Computed properties of Nb3BC (Pmc21)

This crystal was derived from Nb3B2 (P4/mbm) by replacing 50% of the B by C in an ordered pattern.

Method
Structure relaxed by r2SCAN in our DFT code. Relaxed separately: PBEsol (our DFT code) and the machine-learned potential PET-OMAD-S.

Computing times, on virtual CPUs of a shared Intel Xeon (Granite Rapids) server
Method | k-points | One run
r2SCAN (our DFT code) | 5×5×10 | 2 min on 1 CPU
r2SCAN (VASP) | 5×5×10 | not given
PBEsol (our DFT code) | 5×5×10 | 1.8 min on 1 CPU
SCAN (VASP) | 5×5×10 | not given
PET-OMAD-S | n/a | under 1 s on 1 CPU
One run is the wall time to compute the 10-atom cell from scratch, at fixed geometry with those k-points, plus any analysis of its bands, orbitals and charges, which differs between methods.

The formation energy's elemental references include diamond-cubic C. The density of states is a broadened average over interpolated bands, and can be 20% or more from the value at the Fermi level itself.

Structure
Orthorhombic, Pmc21 (No. 26), with a = 3.282 Å, b = 6.104 Å, c = 6.109 Å
C 2a (0, 0.646, 0.397)
B 2a (0, 0.146, 0.104)
Nb 2a (0, 0.253, 0.500), 2b (1/2, 0.431, 0.178), 2b (1/2, 0.075, 0.821)

Properties
Method | Formation energy (eV/atom) | Volume per atom (Å³) | Bulk modulus (GPa) | Density of states within 0.4 eV of E_F (states/eV per atom)
r2SCAN | −0.507 | 12.24 | n/a | 0.32
PBEsol | −0.496 | 11.98 | n/a | 0.35
PET-OMAD-S | −0.519 | 11.97 | 243 | n/a

It has no band gap in r2SCAN, and the states at the Fermi level are mainly Nb d.

Stability
At 0 K, PET-OMAD-S finds no imaginary vibration in a supercell of 20 atoms. Its r2SCAN energy of mixing from Nb3B2 and Nb3C2 in the P4/mbm structure is −5 meV/atom.